La2Y2N3F3 (Pm)

The starting structure is that of La2O3 (P-3m1), with half of the La replaced by Y and O replaced by equal parts of N and F in one ordered arrangement.

How was it computed?
PBE: plane-wave DFT (VASP), gave the structure
HSE06@PBE: hybrid DFT (GPAW), at the PBE geometry
SevenNet-0: machine-learned potential, relaxed for itself

Computing times, on virtual CPUs of a shared server
Method | k-points | One run
PBE (VASP) | 4×7×4 | not given
HSE06@PBE (GPAW) | 3×4×2 | 8.5 min on 4 CPUs
SevenNet-0 | n/a | under 1 s on 1 CPU
One run is the wall time to compute the 10-atom cell from scratch, at fixed geometry with those k-points, plus any analysis of its bands, orbitals and charges, which differs between methods.

A machine-learned potential finds that this structure, once disturbed, distorts and gains at least 17 meV per atom. The HSE06@PBE k-mesh misses a band edge, which was reached by a step of 0.08 eV along the PBE bands.

What does the calculation predict?
Property | Method and value
Band gap (eV) | PBE gives 1.97, HSE06@PBE gives 3.00
Formation energy (eV/atom) | PBE gives −2.465, SevenNet-0 gives −2.474
Volume per atom (Å³) | PBE gives 17.29, SevenNet-0 gives 17.38
Harmonic-mean electron mass (m_e) | PBE gives 0.589
Harmonic-mean hole mass (m_e) | PBE gives 1.22

In PBE the gap is indirect; the valence edge is mainly N p.

What is known of its stability?
At 0 K, SevenNet-0 finds it unstable against strain.

Where are the atoms?
The crystal is monoclinic, Pm (No. 6), with a = 6.494 Å, b = 3.733 Å, c = 7.144 Å, β = 93.3°. Its sites are N 1a (0.961, 0, 0.059), 1a (0.676, 0, 0.665), 1b (0.364, 1/2, 0.827); F 1b (0.606, 1/2, 0.183), 1a (0.357, 0, 0.344), 1b (0.016, 1/2, 0.443); Y 1a (0.333, 0, 0.662), 1b (0.720, 1/2, 0.855); La 1b (0.197, 1/2, 0.110), 1a (0.769, 0, 0.351).